Computed properties of RbZnAs (P-6m2)

This crystal was derived from KZnAs (P-6m2) by replacing K by Rb.

Method
HSE06: hybrid DFT (VASP), gave the structure
r2SCAN: meta-GGA DFT (VASP), relaxed for itself
MACE-MPA-0: machine-learned potential, relaxed for itself
PBEsol: plane-wave DFT (Quantum ESPRESSO), relaxed for itself

Computing times, on virtual CPUs of a shared Intel Xeon server
Method | k-points | One run
HSE06 (VASP) | 6×6×4 | not given
PBEsol (Quantum ESPRESSO) | 8×8×5 | 1.8 min on 1 CPU
r2SCAN (VASP) | 8×8×5 | not given
MACE-MPA-0 | n/a | under 1 s on 1 CPU
One run is the wall time to compute the 3-atom cell from scratch, at fixed geometry with those k-points, plus any analysis of its bands, orbitals and charges, which differs between methods. Semilocal runs correct the energies, forces and stresses of HSE06 (VASP) for a coarse k-mesh, and a single run's time leaves them out.

Structure
{"space_group": "P-6m2 (No. 187)", "abc_angstrom": [4.253, 4.253, 5.525], "angles": [90, 90, 120], "sites": [["Rb", "1a", 0, 0, 0], ["Zn", "1d", 0.3333, 0.6667, 0.5], ["As", "1f", 0.6667, 0.3333, 0.5]]}

Properties
Property | HSE06 | r2SCAN | MACE-MPA-0 | PBEsol
Band gap (eV) | 0.92 | 0.65 | n/a | 0.25
Formation energy (eV/atom) | −0.525 | −0.577 | −0.449 | −0.414
Volume per atom (Å³) | 28.84 | 28.35 | 29.87 | 27.67
Bulk modulus (GPa) | n/a | n/a | 30 | 34
Harmonic-mean electron mass (m_e) | n/a | 0.079 | n/a | n/a
Harmonic-mean hole mass (m_e) | n/a | 0.18 | n/a | n/a
Shear modulus (GPa) | n/a | n/a | 18 | 23
Debye temperature from elasticity (K) | n/a | n/a | 221 | 246
Highest TO phonon at Γ (cm⁻¹) | n/a | n/a | 201 | 238

In HSE06 the gap is indirect; the valence edge is mainly As p; the conduction edge is mainly As s and Zn s.

Stability
At 0 K, PBEsol finds no imaginary vibration at the zone centre.